Computed properties of Sr3PdAs4 (Immm)

The starting structure is a calculated one from the Alexandria database (agm006065136).

Structure relaxed by r2SCAN in a DFT program. Relaxed separately: PBEsol, the machine-learned potential MACE-MPA-0 and the hybrid HSE06.

Computing times, on virtual CPUs of a shared AMD EPYC server
Method | k-points | One run
r2SCAN | 9×9×9 | 2.7 min on 1 CPU
PBEsol | 9×9×9 | 1.8 min on 1 CPU
r2SCAN+rVV10 | 9×9×9 | 61 s on 2 CPUs
HSE06 | 7×7×7 | 51 s on 12 CPUs
HSE12s | 7×7×7 | 79 s on 12 CPUs
MACE-MPA-0 | n/a | under 1 s on 1 CPU
One run is the wall time to compute the 8-atom cell from scratch, at fixed geometry with those k-points, plus any analysis of its bands, orbitals and charges, which differs between methods.

HSE06 tends to make a metal's bands too wide and its moments too large, so a GGA is often nearer to measurement. The density of states is a broadened average over interpolated bands, and can be 20% or more from the value at the Fermi level itself.

The crystal is orthorhombic (Immm). Its primitive cell in extended XYZ format, in Å:
8
Lattice="0 -4.7847 0 -5.8251 0 0 2.9125 2.3923 -7.8272" pbc="T T T"
As -4.577 -2.392 -1.875
As 1.664 0 -5.952
As -1.248 -2.392 -1.875
As -1.664 0 -5.952
Sr 0 0 0
Sr -2.913 0 -2.991
Sr 0 -2.392 -4.836
Pd -2.913 -2.392 0

At 0 K, r2SCAN finds no imaginary vibration at the zone centre.

Property | r2SCAN | PBEsol | MACE-MPA-0 | HSE06
Formation energy (eV/atom) | −1.064 | −0.904 | −0.889 | −1.036
Volume per atom (Å³) | 27.27 | 26.39 | 27.43 | 27.28
Bulk modulus (GPa) | n/a | 54 | 45 | 53
Density of states at E_F (states/eV per atom) | 0.23 | 0.30 | n/a | n/a
Shear modulus (GPa) | n/a | 25 | 24 | n/a
Debye temperature from elasticity (K) | n/a | 245 | 240 | n/a
Highest phonon at Γ (cm⁻¹) | 235 | 241 | 207 | 248

It has no band gap in r2SCAN.